Relaxed structures: CsLiMgS2

One point defect at a time was put into CsLiMgS2: Mg vacancy; S vacancy (5-fold site); Cs vacancy. The perfect cell has 30 atoms. Its lattice was held, and the atoms relaxed.

CsLiMgS2 (C2/m), relaxed in r2SCAN+D4:
{"group": "C2/m", "cell": {"a": 13.334, "b": 4.124, "c": 10.387, "beta": 119.38}, "sites": [["Cs", "4i", 0.1663, 0, 0.1305], ["Li", "4i", 0.1578, 0.5, 0.4419], ["Mg", "4i", 0.0293, 0, 0.667], ["S", "4i", 0.0318, 0.5, 0.798], ["S", "4i", 0.1596, 0, 0.564]]}

A neutral Mg vacancy in CsLiMgS2 (C2/m), 30-atom cell, spin-polarized, relaxed in r2SCAN:
29
Lattice="6.6937 -6.2071 0.0081 6.6937 6.2071 0.0081 -5.1198 0 9.0803" pbc="T T T"
Cs 8.245 -2.069 1.196
Cs 1.548 -0.037 1.207
Cs 8.242 2.106 1.215
S 5.221 4.138 1.841
S 5.223 -4.124 1.854
S 5.223 -0.014 1.854
Mg 11.303 0.009 3.024
Mg 4.609 2.06 3.016
Mg 4.565 -2.069 3.125
S 2.276 -2.069 3.926
Li 6.555 -4.154 4.009
Li 6.555 0.016 4.009
S 9.034 0.009 3.964
S 2.34 2.06 3.956
Li 6.536 4.138 4.02
Li 1.796 -4.093 5.106
S 6.035 -2.069 5.072
S -0.742 -0.004 5.112
Li 1.796 -0.045 5.106
S 5.952 2.073 5.12
Li 1.764 4.138 5.056
Mg -3.003 -0.057 6.026
Mg 3.691 2.126 6.034
S 2.973 -4.318 7.328
S 2.973 0.18 7.328
S 3.015 4.138 7.252
Cs 0.105 -2.069 7.868
Cs 6.6 -0.056 7.875
Cs -0.093 2.125 7.866

A neutral Mg vacancy in CsLiMgS2 (C2/m), 30-atom cell, spin-polarized, relaxed in PBEsol:
29
Lattice="6.6364 -6.1684 -0.0039 6.6364 6.1684 -0.0039 -5.0921 0 8.9445" pbc="T T T"
Cs 8.167 -2.056 1.164
Cs 1.523 -0.037 1.187
Cs 8.16 2.093 1.184
S 5.178 -4.098 1.768
S 5.178 -0.015 1.768
S 5.188 4.112 1.76
Mg 11.198 0.009 2.934
Mg 4.562 2.047 2.938
Mg 4.523 -2.056 3.039
Li 6.488 -4.126 3.914
S 2.243 -2.056 3.864
Li 6.488 0.013 3.914
S 8.938 0.014 3.876
S 2.301 2.042 3.88
Li 6.464 4.112 3.935
S 5.988 -2.056 4.983
S -0.731 -0.002 5.041
S 5.905 2.058 5.037
Li 1.754 4.112 4.984
Li 1.78 -4.07 5.056
Li 1.78 -0.042 5.056
Mg -2.988 -0.041 5.972
Mg 3.649 2.097 5.968
S 2.962 4.112 7.17
S 2.915 -4.284 7.253
S 2.915 0.172 7.253
Cs 0.117 -2.056 7.727
Cs 6.534 -0.057 7.719
Cs -0.102 2.113 7.722

A neutral Mg vacancy in CsLiMgS2 (C2/m), 30-atom cell, spin-polarized, relaxed in r2SCAN+D4:
29
Lattice="6.6671 -6.1858 0.0056 6.6671 6.1858 0.0056 -5.1029 0 9.0469" pbc="T T T"
Cs 8.217 -2.062 1.178
Cs 1.544 -0.034 1.197
Cs 8.211 2.096 1.202
S 5.204 -4.11 1.837
S 5.204 -0.014 1.837
S 5.203 4.124 1.826
Mg 11.256 0.009 3.006
Mg 4.589 2.053 3.001
Mg 4.547 -2.062 3.105
S 2.265 -2.062 3.909
S 8.992 0.007 3.944
S 2.325 2.055 3.938
Li 6.526 -4.138 3.99
Li 6.526 0.014 3.99
Li 6.509 4.124 4.001
Li 1.752 4.124 5.041
Li 1.786 -4.078 5.088
S 5.999 -2.062 5.061
S -0.738 -0.004 5.095
Li 1.786 -0.046 5.088
S 5.929 2.066 5.101
Mg -2.994 -0.053 6.008
Mg 3.673 2.115 6.014
S 2.998 4.124 7.23
S 2.962 -4.289 7.297
S 2.962 0.165 7.297
Cs 0.1 -2.062 7.84
Cs 6.573 -0.054 7.847
Cs -0.094 2.116 7.842

A neutral S vacancy (5-fold site) in CsLiMgS2 (C2/m), 30-atom cell, relaxed in r2SCAN:
29
Lattice="6.6937 -6.2071 0.0081 6.6937 6.2071 0.0081 -5.1198 0 9.0803" pbc="T T T"
Cs 8.245 -2.069 1.175
Cs 1.558 -0.002 1.203
Cs 8.252 2.071 1.211
S 5.215 -4.146 1.855
S 5.215 0.008 1.855
S 5.192 4.138 1.856
Mg 4.569 2.07 3.045
Mg 4.61 -2.069 3.083
Mg 11.262 -0.001 3.053
S 2.291 -2.069 3.935
Li 6.494 -4.116 4.028
Li 6.494 -0.023 4.028
S 8.979 -0.005 3.998
S 2.285 2.074 3.99
Li 6.524 4.138 4.021
Li 1.73 -4.108 5.081
S -0.77 0.013 5.126
Li 1.73 -0.03 5.081
S 5.924 2.056 5.134
Li 1.816 4.138 5.054
Mg 3.855 -2.069 5.942
Mg -3.031 0.019 6.07
Mg 3.663 2.05 6.078
S 3.077 -4.105 7.224
S 3.077 -0.033 7.224
S 3.005 4.138 7.236
Cs 0.055 -2.069 7.88
Cs 6.719 0.014 7.926
Cs 0.025 2.055 7.918

A neutral S vacancy (5-fold site) in CsLiMgS2 (C2/m), 30-atom cell, relaxed in PBEsol:
29
Lattice="6.6364 -6.1684 -0.0039 6.6364 6.1684 -0.0039 -5.0921 0 8.9445" pbc="T T T"
Cs 8.168 -2.056 1.156
Cs 1.535 0 1.193
Cs 8.171 2.057 1.189
S 5.177 -4.122 1.77
S 5.177 0.01 1.77
S 5.153 4.112 1.772
Mg 4.564 -2.056 2.994
Mg 11.155 -0.001 2.963
Mg 4.518 2.058 2.967
Li 6.425 -4.091 3.942
S 2.257 -2.056 3.854
Li 6.425 -0.021 3.942
S 8.879 -0.006 3.91
S 2.242 2.062 3.914
Li 6.457 4.112 3.929
Li 1.716 -4.08 5.012
Li 1.716 -0.032 5.012
Li 1.764 4.112 4.989
S -0.76 0.013 5.057
S 5.877 2.044 5.053
Mg 3.839 -2.056 5.854
Mg -3.016 0.016 6.004
Mg 3.621 2.041 6
S 3.038 -4.073 7.145
S 3.038 -0.039 7.145
S 2.944 4.112 7.163
Cs 0.06 -2.056 7.74
Cs 6.656 0.017 7.782
Cs 0.02 2.039 7.786

A neutral Cs vacancy in CsLiMgS2 (C2/m), 30-atom cell, spin-polarized, relaxed in r2SCAN:
29
Lattice="6.6937 -6.2071 0.0081 6.6937 6.2071 0.0081 -5.1198 0 9.0803" pbc="T T T"
Cs 8.249 -2.236 1.171
Cs 8.249 2.236 1.171
S 5.149 -4.096 1.873
S 5.366 0 1.855
S 5.149 4.096 1.873
Mg 4.574 -2.003 3.02
Mg 11.291 0 3.015
Mg 4.574 2.003 3.02
Li 6.551 -4.158 3.946
Li 6.551 4.158 3.946
S 2.324 -2.024 3.995
Li 6.597 0 3.993
S 9.022 0 3.961
S 2.324 2.024 3.995
Li 1.703 -4.129 5.076
S 5.951 -2.058 5.125
S -0.766 0 5.114
Li 1.67 0 5.119
S 5.951 2.058 5.125
Li 1.703 4.129 5.076
Mg -3.024 0 6.047
Mg 3.686 -2.019 6.07
Mg 3.686 2.019 6.07
S 3.028 -4.11 7.168
S 3.028 4.11 7.168
S 3.018 0 7.288
Cs -0.047 -2.049 7.936
Cs -0.047 2.049 7.936
Cs 6.961 0 8.086

A neutral Cs vacancy in CsLiMgS2 (C2/m), 30-atom cell, spin-polarized, relaxed in PBEsol:
29
Lattice="6.6364 -6.1684 -0.0039 6.6364 6.1684 -0.0039 -5.0921 0 8.9445" pbc="T T T"
Cs 8.166 -2.209 1.155
Cs 8.166 2.209 1.155
S 5.095 -4.067 1.782
S 5.328 0 1.78
S 5.095 4.067 1.782
Mg 4.517 -1.986 2.942
Mg 11.182 0 2.921
Mg 4.517 1.986 2.942
Li 6.479 -4.127 3.854
S 2.279 -2.023 3.917
Li 6.525 0 3.915
S 8.925 0 3.877
S 2.279 2.023 3.917
Li 6.479 4.127 3.854
Li 1.694 -4.098 5.015
S 5.904 -2.05 5.044
S -0.757 0 5.038
Li 1.663 0 5.033
S 5.904 2.05 5.044
Li 1.694 4.098 5.015
Mg 3.645 -2.016 5.988
Mg -3.007 0 5.989
Mg 3.645 2.016 5.988
S 2.987 -4.086 7.11
S 2.987 4.086 7.11
S 2.977 0 7.198
Cs -0.047 -2.035 7.791
Cs -0.047 2.035 7.791
Cs 6.905 0 7.923
